Relaxed structures: K2BeGeCl6

In K2BeGeCl6, a fraction x of the K atoms was replaced by Na. Every composition used one cell of 10 atoms with 2 of these sites, and the atoms and the lattice relaxed.

K2BeGeCl6 (R3), relaxed in PBEsol (GPAW) (doubtful):
{"group": "R3", "cell": {"a": 7.01, "c": 20.725}, "sites": [["Be", "3a", 0, 0, 0.2402], ["Cl", "9b", 0.0865, 0.7364, 0.3986], ["Cl", "9b", 0.09, 0.3685, 0.9027], ["Ge", "3a", 0, 0, 0.7908], ["K", "3a", 0, 0, 0.0091], ["K", "3a", 0, 0, 0.5051]]}

K2BeGeCl6 (R3), relaxed in r2SCAN (GPAW):
{"group": "R3", "cell": {"a": 7.047, "c": 21.11}, "sites": [["Be", "3a", 0, 0, 0.2416], ["Cl", "9b", 0.0841, 0.374, 0.9048], ["Cl", "9b", 0.0849, 0.7315, 0.3985], ["Ge", "3a", 0, 0, 0.7889], ["K", "3a", 0, 0, 0.0056], ["K", "3a", 0, 0, 0.5033]]}

KNaBeGeCl6 (R3), relaxed in r2SCAN (GPAW):
{"group": "R3", "cell": {"a": 6.758, "c": 21.064}, "sites": [["Be", "3a", 0, 0, 0.2483], ["Cl", "9b", 0.039, 0.6798, 0.3959], ["Cl", "9b", 0.0721, 0.3618, 0.9112], ["Ge", "3a", 0, 0, 0.7851], ["K", "3a", 0, 0, 0.4981], ["Na", "3a", 0, 0, 0.9962]]}

Na2BeGeCl6 (R3), relaxed in r2SCAN (GPAW):
{"group": "R3", "cell": {"a": 6.554, "c": 20.156}, "sites": [["Be", "3a", 0, 0, 0.7581], ["Cl", "9b", 0.0128, 0.6943, 0.2639], ["Cl", "9b", 0.0467, 0.3636, 0.4247], ["Ge", "3a", 0, 0, 0.2056], ["Na", "3a", 0, 0, 0.0094], ["Na", "3a", 0, 0, 0.5122]]}

Na2BeGeCl6 (R3), relaxed in HSE06 (VASP):
{"group": "R3", "cell": {"a": 6.612, "c": 20.889}, "sites": [["Be", "3a", 0, 0, 0.7589], ["Cl", "9b", 0.0158, 0.6995, 0.2631], ["Cl", "9b", 0.0485, 0.3699, 0.4256], ["Ge", "3a", 0, 0, 0.2067], ["Na", "3a", 0, 0, 0.007], ["Na", "3a", 0, 0, 0.5122]]}
